Computed properties of W2ReO9 (P-3m1)

W2ReO9 was derived from W2MoO9 (P-3m1; itself made from WO3 by substitution) by replacing Mo by Re.

Method
The geometry is from PBEsol (VASP, 520 eV cutoff) under symmetry constraints. Values from the machine-learned potential MACE-MPA-0 follow a separate relaxation.

Computing times, on virtual CPUs of a shared server
Method | k-points | One run
PBEsol (VASP) | 7×7×5 | 2 min on 4 CPUs
r2SCAN (VASP) | 7×7×5 | 3 min on 6 CPUs
MACE-MPA-0 | n/a | under 1 s on 1 CPU
One run is the wall time to compute the 12-atom cell from scratch, at fixed geometry with those k-points, plus any analysis of its bands, orbitals and charges, which differs between methods.

The density of states is a broadened average over interpolated bands, and can be 20% or more from the value at the Fermi level itself.

Structure
{"space_group": "P-3m1 (No. 164)", "abc_angstrom": [5.367, 5.367, 6.569], "angles": [90, 90, 120], "sites": [["O", "3e", 0, 0.5, 0], ["O", "6i", 0.1654, 0.3308, 0.3355], ["Re", "1b", 0, 0, 0.5], ["W", "2d", 0.3333, 0.6667, 0.166]]}

Properties
Formation energy (eV/atom): PBEsol gives −2.014
Volume per atom (Å³): PBEsol gives 13.66, MACE-MPA-0 gives 14.12
Bulk modulus (GPa): MACE-MPA-0 gives 204
Density of states within 0.4 eV of E_F (states/eV per atom): PBEsol gives 0.14

It has no band gap in PBEsol, and the states at the Fermi level are mainly Re d, W d and O p.

Experiment
A sample of this composition has been made, with a cell that fits P4/nmm (Polyakov et al., 2022).

Stability
At 0 K, MACE-MPA-0 finds a vibration that is very soft or unstable.